Relaxed structures: TaN

Films of TaN with (11-20) faces were cut to different thicknesses. Each has the bulk's composition, and bare surfaces. The in-plane lattice was held at the bulk's, and all atoms relaxed.

The (11-20) surface of TaN (P-6m2), 10.2 Å film, relaxed in r2SCAN (VASP):
14
Lattice="5.0931 0 0 0 2.8891 0 0 0 21.7783" pbc="T T F"
N 0.974 0 6.629
Ta 2.433 1.445 6.562
N 3.411 0 7.922
Ta 0.004 1.445 7.917
N 0.833 0 9.427
Ta 2.542 1.445 9.417
N 3.388 0 10.889
Ta 5.079 1.445 10.889
N 0.833 0 12.351
Ta 2.542 1.445 12.362
N 3.411 0 13.856
Ta 0.004 1.445 13.862
N 0.974 0 15.15
Ta 2.433 1.445 15.216

The (11-20) surface of TaN (P-6m2), 13.2 Å film, relaxed in r2SCAN (VASP):
18
Lattice="5.0931 0 0 0 2.8891 0 0 0 24.7044" pbc="T T F"
N 0.974 0 6.617
Ta 2.435 1.445 6.552
N 3.413 0 7.916
Ta 0.007 1.445 7.905
N 0.833 0 9.415
Ta 2.543 1.445 9.408
N 3.389 0 10.88
Ta 5.084 1.445 10.876
N 0.847 0 12.352
Ta 2.541 1.445 12.352
N 3.389 0 13.824
Ta 5.084 1.445 13.829
N 0.833 0 15.289
Ta 2.543 1.445 15.296
N 3.413 0 16.788
Ta 0.007 1.445 16.799
N 0.974 0 18.088
Ta 2.435 1.445 18.153

The (11-20) surface of TaN (P-6m2), 13.2 Å film, relaxed in PBEsol (VASP):
18
Lattice="5.0682 0 0 0 2.8734 0 0 0 24.7044" pbc="T T F"
N 0.974 0 6.649
Ta 2.434 1.437 6.585
Ta 0.005 1.437 7.924
N 3.391 0 7.953
N 0.826 0 9.429
Ta 2.528 1.437 9.424
N 3.372 0 10.888
Ta 5.058 1.437 10.884
N 0.841 0 12.352
Ta 2.527 1.437 12.352
N 3.372 0 13.816
Ta 5.058 1.437 13.821
N 0.826 0 15.275
Ta 2.528 1.437 15.28
N 3.391 0 16.752
Ta 0.005 1.437 16.78
N 0.974 0 18.055
Ta 2.434 1.437 18.12
